Magnetic moments of YMn4C4 (P42/nmc)

The starting structure is that of YCo4B4 (P42/nmc), with Co replaced by Mn, and B replaced by C.

Method
VASP relaxed the atoms and the lattice in PBE, with PBE PAW potentials (C, Mn_pv, Y_sv), a 520 eV cutoff, Gaussian smearing of 0.1 eV and 6×6×4 k-points along the computed cell's own vectors. The spins are collinear and spin–orbit coupling is left out, so no moment has an orbital part. An atom's moment is the part within a sphere round it, so the atoms' moments needn't add up to the cell's. In a test, a search of spin orders like the one below ended with antiparallel spins for three in four known antiferromagnets, and with parallel ones for seven in eight ferromagnets.

Computing times, on virtual CPUs of a shared server
Method | k-points | Work | Runs | Total CPU time
PBE (VASP) | 6×6×4 | 1 cell of 18 atoms, relaxed | 7 | 3.4 h
A total includes any relaxation, mostly from another method's geometry, and further runs for band edges, spin states, other properties or references, whose cells and meshes can differ.

The PBE formation energy is against the pure elements, each relaxed by the same method, and has no fitted corrections. In a test on known compounds, such values lay typically 0.05 eV per atom from measured enthalpies, and over 0.18 in one case of ten.

Structure
The crystal is tetragonal (P42/nmc). Its 18-atom cell in extended XYZ format, in Å:
18
Lattice="4.8853 0 0 0 4.8853 0 0 0 7.0031" pbc="T T T"
C 4.117 2.443 1.018
C 0.768 2.443 1.018
C 0 1.674 4.519
C 0 3.211 4.519
C 3.211 0 2.484
C 1.674 0 2.484
C 2.443 0.768 5.985
C 2.443 4.117 5.985
Mn 1.254 2.443 6.036
Mn 3.631 2.443 6.036
Mn 0 3.697 2.535
Mn 0 1.189 2.535
Mn 1.189 0 4.469
Mn 3.697 0 4.469
Mn 2.443 3.631 0.967
Mn 2.443 1.254 0.967
Y 0 0 0
Y 2.443 2.443 3.502

Spin moments in μB, in the same order of atoms:
PBE: −0.01 −0.01 0.01 0.01 0.01 0.01 −0.01 −0.01 0.47 0.47 −0.47 −0.47 −0.47 −0.47 0.47 0.47 −0.01 0.01

Results
Property | Method and value
Net spin moment of the 18-atom cell | PBE gives 0.00 μB
Formation energy | PBE gives 0.084 eV/atom
Volume | PBE gives 9.29 Å³ per atom

In PBE the state given has antiparallel spins that cancel, and no gap or one of under 0.1 eV. Its spins started with sizes of 4 μB on Mn. The crystal was first relaxed from a start with parallel spins, and two other patterns of signs were then tried at that geometry. The lower lay 3 meV per atom of Mn below the first state, so it was relaxed in its turn and is the one given. The first had parallel spins, with a net moment of 1.96 μB for this cell. So small a difference leaves the true order open. The relaxation kept the symmetry of the atoms and their starting spins. Any distortions of under 0.02 Å were then averaged out.

As the formation energy is positive, the crystal is unstable against its elements in this method.